Relaxed structures: Y3ScIn4

One point defect at a time was put into Y3ScIn4: In-on-Y antisite (8-fold site); Y vacancy (14-fold site); In vacancy (8-fold site). The perfect cell has 32 atoms. Its lattice was held, and the atoms relaxed.

Y3ScIn4 (P4/mmm), relaxed in PBEsol:
{"group": "P4/mmm", "cell": {"a": 3.637, "c": 14.814}, "sites": [["In", "2h", 0.5, 0.5, 0.1299], ["In", "2h", 0.5, 0.5, 0.3889], ["Sc", "1b", 0, 0, 0.5], ["Y", "1a", 0, 0, 0], ["Y", "2g", 0, 0, 0.2592]]}

A neutral In-on-Y antisite (8-fold site) in Y3ScIn4 (P4/mmm), 32-atom cell, relaxed in r2SCAN:
{"group": "I4/mmm", "cell": {"a": 7.368, "c": 29.966}, "sites": [["In", "2a", 0, 0, 0], ["In", "16m", 0.2441, 0.2441, 0.1943], ["In", "16m", 0.2481, 0.2481, 0.4357], ["Sc", "4d", 0, 0.5, 0.25], ["Sc", "4e", 0, 0, 0.2525], ["Y", "2b", 0, 0, 0.5], ["Y", "4c", 0, 0.5, 0], ["Y", "4e", 0, 0, 0.125], ["Y", "4e", 0, 0, 0.3681], ["Y", "8g", 0, 0.5, 0.1289]]}

A neutral In-on-Y antisite (8-fold site) in Y3ScIn4 (P4/mmm), 32-atom cell, relaxed in PBEsol:
{"group": "I4/mmm", "cell": {"a": 7.274, "c": 29.628}, "sites": [["In", "2a", 0, 0, 0], ["In", "16m", 0.2444, 0.2444, 0.1941], ["In", "16m", 0.2493, 0.2493, 0.4358], ["Sc", "4d", 0, 0.5, 0.25], ["Sc", "4e", 0, 0, 0.2527], ["Y", "2b", 0, 0, 0.5], ["Y", "4c", 0, 0.5, 0], ["Y", "4e", 0, 0, 0.1257], ["Y", "4e", 0, 0, 0.3689], ["Y", "8g", 0, 0.5, 0.1289]]}

A neutral Y vacancy (14-fold site) in Y3ScIn4 (P4/mmm), 32-atom cell, relaxed in r2SCAN (doubtful: the result may have an error that comes from the set-up or the analysis):
{"group": "I4mm", "cell": {"a": 7.368, "c": 29.966}, "sites": [["In", "8c", 0.2322, 0.2322, 0.069], ["In", "8c", 0.2385, 0.2385, 0.1908], ["In", "8c", 0.2409, 0.2409, 0.4366], ["In", "8c", 0.2436, 0.2436, 0.8039], ["Sc", "2a", 0, 0, 0.2507], ["Sc", "2a", 0, 0, 0.745], ["Sc", "4b", 0, 0.5, 0.2471], ["Y", "2a", 0, 0, 0.3673], ["Y", "2a", 0, 0, 0.5058], ["Y", "2a", 0, 0, 0.6283], ["Y", "2a", 0, 0, 0.8735], ["Y", "2a", 0, 0, 0.9974], ["Y", "4b", 0, 0.5, 0.0031], ["Y", "4b", 0, 0.5, 0.1299], ["Y", "4b", 0, 0.5, 0.3706]]}

A neutral Y vacancy (14-fold site) in Y3ScIn4 (P4/mmm), 32-atom cell, relaxed in PBEsol (doubtful: the result may have an error that comes from the set-up or the analysis):
{"group": "I4mm", "cell": {"a": 7.274, "c": 29.628}, "sites": [["In", "8c", 0.2288, 0.2288, 0.0694], ["In", "8c", 0.2337, 0.2337, 0.1899], ["In", "8c", 0.2384, 0.2384, 0.4369], ["In", "8c", 0.2405, 0.2405, 0.804], ["Sc", "2a", 0, 0, 0.2525], ["Sc", "2a", 0, 0, 0.7427], ["Sc", "4b", 0, 0.5, 0.2469], ["Y", "2a", 0, 0, 0.3667], ["Y", "2a", 0, 0, 0.5076], ["Y", "2a", 0, 0, 0.6284], ["Y", "2a", 0, 0, 0.8745], ["Y", "2a", 0, 0, 0.9966], ["Y", "4b", 0, 0.5, 0.0031], ["Y", "4b", 0, 0.5, 0.1296], ["Y", "4b", 0, 0.5, 0.3706]]}

A neutral In vacancy (8-fold site) in Y3ScIn4 (P4/mmm), 32-atom cell, relaxed in r2SCAN:
{"group": "I4mm", "cell": {"a": 7.368, "c": 29.966}, "sites": [["In", "2a", 0, 0, 0.0549], ["In", "2a", 0, 0, 0.1884], ["In", "2a", 0, 0, 0.4414], ["In", "2a", 0, 0, 0.5556], ["In", "2a", 0, 0, 0.687], ["In", "2a", 0, 0, 0.8151], ["In", "2a", 0, 0, 0.9427], ["In", "4b", 0, 0.5, 0.0552], ["In", "4b", 0, 0.5, 0.1866], ["In", "4b", 0, 0.5, 0.3152], ["In", "4b", 0, 0.5, 0.4431], ["Sc", "8c", 0.2493, 0.2493, 0.4992], ["Y", "8c", 0.2463, 0.2463, 0.3778], ["Y", "8c", 0.2464, 0.2464, 0.2521], ["Y", "8c", 0.2489, 0.2489, 0.1209]]}

A neutral In vacancy (8-fold site) in Y3ScIn4 (P4/mmm), 32-atom cell, relaxed in PBEsol:
{"group": "I4mm", "cell": {"a": 7.274, "c": 29.628}, "sites": [["In", "2a", 0, 0, 0.0557], ["In", "2a", 0, 0, 0.1874], ["In", "2a", 0, 0, 0.4424], ["In", "2a", 0, 0, 0.5552], ["In", "2a", 0, 0, 0.6879], ["In", "2a", 0, 0, 0.815], ["In", "2a", 0, 0, 0.9415], ["In", "4b", 0, 0.5, 0.0554], ["In", "4b", 0, 0.5, 0.1868], ["In", "4b", 0, 0.5, 0.3151], ["In", "4b", 0, 0.5, 0.4427], ["Sc", "8c", 0.2491, 0.2491, 0.9991], ["Y", "8c", 0.2448, 0.2448, 0.3775], ["Y", "8c", 0.2449, 0.2449, 0.2523], ["Y", "8c", 0.2497, 0.2497, 0.6211]]}
